Relaxed structures: Ga2Al3As5

In Ga2Al3As5, every As atom was replaced by N, P or Sb. Each began in the structure of Ga2Al3As5, and the atoms and the lattice relaxed within its symmetry.

Ga2Al3As5 (Imm2), relaxed in r2SCAN (VASP):
{"group": "Imm2", "cell": {"a": 4.015, "b": 20.058, "c": 5.672}, "sites": [["Al", "2b", 0, 0.5, 0.0007], ["Al", "4d", 0, 0.1001, 0.0006], ["As", "2a", 0, 0, 0.7504], ["As", "4d", 0, 0.1999, 0.7497], ["As", "4d", 0, 0.4001, 0.7498], ["Ga", "4d", 0, 0.2997, 0.9994]]}

Ga2Al3As5 (Imm2), relaxed in LDA (GPAW):
{"group": "Imm2", "cell": {"a": 3.989, "b": 19.92, "c": 5.629}, "sites": [["Al", "2a", 0, 0, 0.0008], ["Al", "4d", 0, 0.3999, 0.0006], ["As", "2b", 0, 0.5, 0.7504], ["As", "4d", 0, 0.0999, 0.7496], ["As", "4d", 0, 0.3001, 0.7497], ["Ga", "4d", 0, 0.2002, 0.9994]]}

Ga2Al3N5 (Imm2), relaxed in PBEsol (VASP):
{"group": "Imm2", "cell": {"a": 3.129, "b": 15.645, "c": 4.424}, "sites": [["Al", "2a", 0, 0, 0.0002], ["Al", "4d", 0, 0.4019, 0.0003], ["Ga", "4d", 0, 0.1989, 0.9996], ["N", "2b", 0, 0.5, 0.7463], ["N", "4d", 0, 0.0971, 0.7434], ["N", "4d", 0, 0.3026, 0.7585]]}

Ga2Al3N5 (Imm2), relaxed in LDA (GPAW):
{"group": "Imm2", "cell": {"a": 3.124, "b": 15.633, "c": 4.416}, "sites": [["Al", "2b", 0, 0.5, 0.0003], ["Al", "4d", 0, 0.0974, 0.0004], ["Ga", "4d", 0, 0.3016, 0.9989], ["N", "2a", 0, 0, 0.7451], ["N", "4d", 0, 0.1963, 0.7618], ["N", "4d", 0, 0.404, 0.7412]]}

Ga2Al3P5 (Imm2), relaxed in LDA (GPAW):
{"group": "Imm2", "cell": {"a": 3.848, "b": 19.219, "c": 5.433}, "sites": [["Al", "2b", 0, 0.5, 0.0004], ["Al", "4d", 0, 0.1, 0.0004], ["Ga", "4d", 0, 0.2999, 0.9998], ["P", "2a", 0, 0, 0.7499], ["P", "4d", 0, 0.1997, 0.7505], ["P", "4d", 0, 0.4002, 0.7492]]}

Ga2Al3Sb5 (Imm2), relaxed in r2SCAN (VASP):
{"group": "Imm2", "cell": {"a": 4.364, "b": 21.801, "c": 6.159}, "sites": [["Al", "2b", 0, 0.5, 0.0008], ["Al", "4d", 0, 0.1007, 0.0005], ["Ga", "4d", 0, 0.2995, 0.9994], ["Sb", "2a", 0, 0, 0.7515], ["Sb", "4d", 0, 0.2005, 0.7478], ["Sb", "4d", 0, 0.3995, 0.7511]]}

Ga2Al3Sb5 (Imm2), relaxed in PBEsol (VASP):
{"group": "Imm2", "cell": {"a": 4.353, "b": 21.74, "c": 6.139}, "sites": [["Al", "2b", 0, 0.5, 0.0007], ["Al", "4d", 0, 0.1008, 0.0005], ["Ga", "4d", 0, 0.2994, 0.9996], ["Sb", "2a", 0, 0, 0.7517], ["Sb", "4d", 0, 0.2007, 0.7473], ["Sb", "4d", 0, 0.3993, 0.7515]]}

Ga2Al3Sb5 (Imm2), relaxed in LDA (GPAW):
{"group": "Imm2", "cell": {"a": 4.306, "b": 21.502, "c": 6.073}, "sites": [["Al", "2a", 0, 0, 0.0009], ["Al", "4d", 0, 0.3992, 0.0005], ["Ga", "4d", 0, 0.2006, 0.9994], ["Sb", "2b", 0, 0.5, 0.7518], ["Sb", "4d", 0, 0.1007, 0.7515], ["Sb", "4d", 0, 0.2994, 0.7472]]}

Ga2Al3P5 (Imm2), held on the lattice of Ga2Al3As5, relaxed in r2SCAN (VASP):
{"group": "Imm2", "cell": {"a": 4.015, "b": 20.058, "c": 5.672}, "sites": [["Al", "2a", 0, 0, 0.0004], ["Al", "4d", 0, 0.3999, 0.0004], ["Ga", "4d", 0, 0.2003, 0.9997], ["P", "2b", 0, 0.5, 0.75], ["P", "4d", 0, 0.0999, 0.7495], ["P", "4d", 0, 0.3002, 0.7502]]}

Ga2Al3P5 (Imm2), held on the lattice of Ga2Al3As5, relaxed in PBEsol (VASP):
{"group": "Imm2", "cell": {"a": 4.017, "b": 20.064, "c": 5.67}, "sites": [["Al", "2b", 0, 0.5, 0.9996], ["Al", "4d", 0, 0.1002, 0.9996], ["Ga", "4d", 0, 0.2997, 0.0003], ["P", "2a", 0, 0, 0.2496], ["P", "4d", 0, 0.2001, 0.2505], ["P", "4d", 0, 0.3999, 0.25]]}

Ga2Al3P5 (Imm2), held on the lattice of Ga2Al3As5, relaxed in LDA (GPAW):
{"group": "Imm2", "cell": {"a": 3.989, "b": 19.92, "c": 5.629}, "sites": [["Al", "2b", 0, 0.5, 0.9995], ["Al", "4d", 0, 0.1, 0.9996], ["Ga", "4d", 0, 0.2999, 0.0003], ["P", "2a", 0, 0, 0.25], ["P", "4d", 0, 0.1998, 0.2496], ["P", "4d", 0, 0.4002, 0.2507]]}
